Relaxed structures: LaCuInGa2

In LaCuInGa2, every Cu atom was replaced by Pd, Ag or Au. Each began in the structure of LaCuInGa2, and the atoms and the lattice relaxed within its symmetry.

LaCuInGa2 (Imm2), relaxed in BEEF-vdW (VASP):
{"group": "Imm2", "cell": {"a": 4.377, "b": 4.446, "c": 11.073}, "sites": [["Cu", "2a", 0, 0, 0.6277], ["Ga", "2a", 0, 0, 0.4108], ["Ga", "2b", 0, 0.5, 0.2508], ["In", "2b", 0, 0.5, 0.7523], ["La", "2a", 0, 0, 0.0006]]}

LaPdInGa2 (Imm2), relaxed in PBEsol (GPAW):
{"group": "Imm2", "cell": {"a": 4.337, "b": 4.462, "c": 10.91}, "sites": [["Ga", "2a", 0, 0, 0.4093], ["Ga", "2b", 0, 0.5, 0.2507], ["In", "2b", 0, 0.5, 0.7557], ["La", "2a", 0, 0, 0.9955], ["Pd", "2a", 0, 0, 0.6311]]}

LaPdInGa2 (Imm2), relaxed in BEEF-vdW (VASP):
{"group": "Imm2", "cell": {"a": 4.421, "b": 4.524, "c": 11.258}, "sites": [["Ga", "2a", 0, 0, 0.409], ["Ga", "2b", 0, 0.5, 0.252], ["In", "2b", 0, 0.5, 0.756], ["La", "2a", 0, 0, 0.9966], ["Pd", "2a", 0, 0, 0.6287]]}

LaAgInGa2 (Imm2), relaxed in PBEsol (GPAW):
{"group": "Imm2", "cell": {"a": 4.308, "b": 4.419, "c": 11.348}, "sites": [["Ag", "2a", 0, 0, 0.6244], ["Ga", "2a", 0, 0, 0.4061], ["Ga", "2b", 0, 0.5, 0.2602], ["In", "2b", 0, 0.5, 0.7573], ["La", "2a", 0, 0, 0.9942]]}

LaAgInGa2 (Imm2), relaxed in BEEF-vdW (VASP):
{"group": "Imm2", "cell": {"a": 4.399, "b": 4.505, "c": 11.764}, "sites": [["Ag", "2a", 0, 0, 0.6215], ["Ga", "2a", 0, 0, 0.4051], ["Ga", "2b", 0, 0.5, 0.2634], ["In", "2b", 0, 0.5, 0.7573], ["La", "2a", 0, 0, 0.9949]]}

LaAuInGa2 (Imm2), relaxed in BEEF-vdW (VASP):
{"group": "Imm2", "cell": {"a": 4.407, "b": 4.542, "c": 11.569}, "sites": [["Au", "2a", 0, 0, 0.6221], ["Ga", "2a", 0, 0, 0.4044], ["Ga", "2b", 0, 0.5, 0.2617], ["In", "2b", 0, 0.5, 0.7575], ["La", "2a", 0, 0, 0.9965]]}

LaAgInGa2 (Imm2), held on the lattice of LaCuInGa2, relaxed in r2SCAN (VASP):
{"group": "Imm2", "cell": {"a": 4.321, "b": 4.391, "c": 10.886}, "sites": [["Ag", "2a", 0, 0, 0.6254], ["Ga", "2a", 0, 0, 0.4023], ["Ga", "2b", 0, 0.5, 0.2598], ["In", "2b", 0, 0.5, 0.7579], ["La", "2a", 0, 0, 0.9968]]}

LaAgInGa2 (Imm2), held on the lattice of LaCuInGa2, relaxed in PBEsol (GPAW):
{"group": "Imm2", "cell": {"a": 4.281, "b": 4.36, "c": 10.796}, "sites": [["Ag", "2a", 0, 0, 0.6261], ["Ga", "2a", 0, 0, 0.4034], ["Ga", "2b", 0, 0.5, 0.2588], ["In", "2b", 0, 0.5, 0.7578], ["La", "2a", 0, 0, 0.9961]]}

LaAgInGa2 (Imm2), held on the lattice of LaCuInGa2, relaxed in BEEF-vdW (VASP):
{"group": "Imm2", "cell": {"a": 4.376, "b": 4.447, "c": 11.076}, "sites": [["Ag", "2a", 0, 0, 0.6241], ["Ga", "2a", 0, 0, 0.4022], ["Ga", "2b", 0, 0.5, 0.2611], ["In", "2b", 0, 0.5, 0.7577], ["La", "2a", 0, 0, 0.997]]}
